Relaxed structures: Hf3Rh4In

One point defect at a time was put into Hf3Rh4In: Hf-on-Rh antisite (8-fold site); Hf vacancy (14-fold site). The perfect cell has 32 atoms. Its lattice was held, and the atoms relaxed.

A neutral Hf-on-Rh antisite (8-fold site) in Hf3Rh4In (R-3m), 32-atom cell, relaxed in r2SCAN:
{"group": "R3m", "cell": {"a": 9.152, "c": 22.648}, "sites": [["Hf", "3a", 0, 0, 0.2528], ["Hf", "3a", 0, 0, 0.4991], ["Hf", "3a", 0, 0, 0.6259], ["Hf", "3a", 0, 0, 0.7503], ["Hf", "9b", 0.0014, 0.5007, 0.7462], ["Hf", "9b", 0.1672, 0.3344, 0.8331], ["Hf", "9b", 0.1709, 0.3417, 0.5859], ["In", "3a", 0, 0, 0.9999], ["In", "9b", 0.0079, 0.5039, 0.0007], ["Rh", "3a", 0, 0, 0.1276], ["Rh", "3a", 0, 0, 0.3828], ["Rh", "3a", 0, 0, 0.8698], ["Rh", "9b", 0.0004, 0.5002, 0.3817], ["Rh", "9b", 0.0006, 0.5003, 0.6165], ["Rh", "9b", 0.0018, 0.5009, 0.1297], ["Rh", "9b", 0.0026, 0.5013, 0.8702]]}

A neutral Hf-on-Rh antisite (8-fold site) in Hf3Rh4In (R-3m), 32-atom cell, relaxed in PBEsol:
{"group": "R3m", "cell": {"a": 9.102, "c": 22.507}, "sites": [["Hf", "3a", 0, 0, 0.2528], ["Hf", "3a", 0, 0, 0.4994], ["Hf", "3a", 0, 0, 0.6257], ["Hf", "3a", 0, 0, 0.75], ["Hf", "9b", 0.0013, 0.5007, 0.7462], ["Hf", "9b", 0.1671, 0.3341, 0.8331], ["Hf", "9b", 0.1705, 0.3411, 0.5859], ["In", "3a", 0, 0, 0.9998], ["In", "9b", 0.0078, 0.5039, 0.0007], ["Rh", "3a", 0, 0, 0.1275], ["Rh", "3a", 0, 0, 0.3824], ["Rh", "3a", 0, 0, 0.8698], ["Rh", "9b", 0.0002, 0.5001, 0.617], ["Rh", "9b", 0.0003, 0.5001, 0.3814], ["Rh", "9b", 0.0024, 0.5012, 0.1297], ["Rh", "9b", 0.0033, 0.5016, 0.8703]]}

A neutral Hf vacancy (14-fold site) in Hf3Rh4In (R-3m), 32-atom cell, relaxed in r2SCAN:
{"group": "R3m", "cell": {"a": 9.152, "c": 22.648}, "sites": [["Hf", "3a", 0, 0, 0.2515], ["Hf", "3a", 0, 0, 0.5003], ["Hf", "9b", 0, 0.5, 0.7464], ["Hf", "9b", 0.0011, 0.5006, 0.2538], ["Hf", "9b", 0.015, 0.5075, 0.4967], ["In", "3a", 0, 0, 0.0009], ["In", "9b", 0.1725, 0.345, 0.3362], ["Rh", "3a", 0, 0, 0.1293], ["Rh", "3a", 0, 0, 0.377], ["Rh", "3a", 0, 0, 0.6164], ["Rh", "3a", 0, 0, 0.878], ["Rh", "9b", 0.006, 0.503, 0.8715], ["Rh", "9b", 0.0113, 0.5056, 0.1302], ["Rh", "9b", 0.1691, 0.3382, 0.9518], ["Rh", "9b", 0.1729, 0.3458, 0.7135]]}

A neutral Hf vacancy (14-fold site) in Hf3Rh4In (R-3m), 32-atom cell, relaxed in PBEsol:
{"group": "R3m", "cell": {"a": 9.102, "c": 22.507}, "sites": [["Hf", "3a", 0, 0, 0.2515], ["Hf", "3a", 0, 0, 0.5004], ["Hf", "9b", 0.0013, 0.5006, 0.2539], ["Hf", "9b", 0.015, 0.5075, 0.4968], ["Hf", "9b", 0.1667, 0.3334, 0.0797], ["In", "3a", 0, 0, 0.001], ["In", "9b", 0.1722, 0.3443, 0.3361], ["Rh", "3a", 0, 0, 0.1292], ["Rh", "3a", 0, 0, 0.3769], ["Rh", "3a", 0, 0, 0.6171], ["Rh", "3a", 0, 0, 0.8781], ["Rh", "9b", 0.006, 0.503, 0.8714], ["Rh", "9b", 0.0107, 0.5054, 0.1301], ["Rh", "9b", 0.169, 0.338, 0.9519], ["Rh", "9b", 0.172, 0.3441, 0.7134]]}
